Relaxed structures: Bi2TeO6

Biaxial strain was applied to Bi2TeO6 in the (001) plane. Positive strain is tensile. The atoms and the rest of the lattice relaxed, so that the only stress is the imposed one.

Bi2TeO6 (Aea2), -1.5% biaxial strain in the (001) plane, relaxed in r2SCAN (VASP):
{"group": "Aea2", "cell": {"a": 5.304, "b": 16.447, "c": 5.439}, "sites": [["Bi", "8b", 0.0088, 0.1721, 0.9664], ["O", "8b", 0.0728, 0.1108, 0.439], ["O", "8b", 0.2482, 0.2486, 0.7098], ["O", "8b", 0.2497, 0.4732, 0.1925], ["Te", "4a", 0, 0, 0.4434]]}

Bi2TeO6 (Aea2), -1.5% biaxial strain in the (001) plane, relaxed in PBEsol (VASP):
{"group": "Aea2", "cell": {"a": 5.316, "b": 16.423, "c": 5.458}, "sites": [["Bi", "8b", 0.0065, 0.1723, 0.9764], ["O", "8b", 0.0795, 0.1114, 0.4298], ["O", "8b", 0.2482, 0.249, 0.717], ["O", "8b", 0.249, 0.4691, 0.1871], ["Te", "4a", 0, 0, 0.4381]]}

Bi2TeO6 (Aea2), -0.75% biaxial strain in the (001) plane, relaxed in r2SCAN (VASP):
{"group": "Aea2", "cell": {"a": 5.344, "b": 16.572, "c": 5.415}, "sites": [["Bi", "8b", 0.0102, 0.1724, 0.9706], ["O", "8b", 0.0752, 0.11, 0.4358], ["O", "8b", 0.2477, 0.2485, 0.7124], ["O", "8b", 0.2497, 0.4728, 0.19], ["Te", "4a", 0, 0, 0.4411]]}

Bi2TeO6 (Aea2), -0.75% biaxial strain in the (001) plane, relaxed in PBEsol (VASP):
{"group": "Aea2", "cell": {"a": 5.356, "b": 16.548, "c": 5.434}, "sites": [["Bi", "8b", 0.008, 0.1726, 0.9804], ["O", "8b", 0.082, 0.1105, 0.4268], ["O", "8b", 0.2477, 0.249, 0.7196], ["O", "8b", 0.249, 0.4688, 0.1847], ["Te", "4a", 0, 0, 0.4359]]}

Bi2TeO6 (Aea2), +0.75% biaxial strain in the (001) plane, relaxed in r2SCAN (VASP):
{"group": "Aea2", "cell": {"a": 5.425, "b": 16.822, "c": 5.374}, "sites": [["Bi", "8b", 0.013, 0.327, 0.519], ["O", "8b", 0.0792, 0.3916, 0.0716], ["O", "8b", 0.2458, 0.2518, 0.7818], ["O", "8b", 0.2498, 0.0278, 0.3162], ["Te", "4a", 0, 0, 0.5641]]}

Bi2TeO6 (Aea2), +0.75% biaxial strain in the (001) plane, relaxed in PBEsol (VASP):
{"group": "Aea2", "cell": {"a": 5.437, "b": 16.799, "c": 5.39}, "sites": [["Bi", "8b", 0.0111, 0.3267, 0.5124], ["O", "8b", 0.0863, 0.3911, 0.0783], ["O", "8b", 0.2466, 0.251, 0.7758], ["O", "8b", 0.2493, 0.0317, 0.3201], ["Te", "4a", 0, 0, 0.568]]}

Bi2TeO6 (Aea2), +1.5% biaxial strain in the (001) plane, relaxed in r2SCAN (VASP):
{"group": "Aea2", "cell": {"a": 5.465, "b": 16.948, "c": 5.356}, "sites": [["Bi", "8b", 0.0143, 0.3267, 0.5146], ["O", "8b", 0.0811, 0.3924, 0.0746], ["O", "8b", 0.2447, 0.2519, 0.7794], ["O", "8b", 0.2499, 0.028, 0.3189], ["Te", "4a", 0, 0, 0.5664]]}

Bi2TeO6 (Aea2), +1.5% biaxial strain in the (001) plane, relaxed in PBEsol (VASP):
{"group": "Aea2", "cell": {"a": 5.478, "b": 16.924, "c": 5.371}, "sites": [["Bi", "8b", 0.0126, 0.3264, 0.5089], ["O", "8b", 0.088, 0.3919, 0.0805], ["O", "8b", 0.2459, 0.2511, 0.7737], ["O", "8b", 0.2496, 0.0319, 0.3226], ["Te", "4a", 0, 0, 0.57]]}

Bi2TeO6 (Aea2), +1.5% biaxial strain in the (001) plane, other dimensions held, relaxed in r2SCAN (VASP):
{"group": "Aea2", "cell": {"a": 5.465, "b": 16.948, "c": 5.394}, "sites": [["Bi", "8b", 0.0145, 0.3265, 0.5099], ["O", "8b", 0.0813, 0.3924, 0.0779], ["O", "8b", 0.244, 0.2519, 0.7769], ["O", "8b", 0.2499, 0.028, 0.3217], ["Te", "4a", 0, 0, 0.5686]]}

Bi2TeO6 (Aea2), +1.5% biaxial strain in the (001) plane, other dimensions held, relaxed in PBEsol (VASP):
{"group": "Aea2", "cell": {"a": 5.478, "b": 16.924, "c": 5.411}, "sites": [["Bi", "8b", 0.0129, 0.3262, 0.5046], ["O", "8b", 0.0885, 0.392, 0.0835], ["O", "8b", 0.2455, 0.251, 0.7711], ["O", "8b", 0.2499, 0.0318, 0.3253], ["Te", "4a", 0, 0, 0.5721]]}
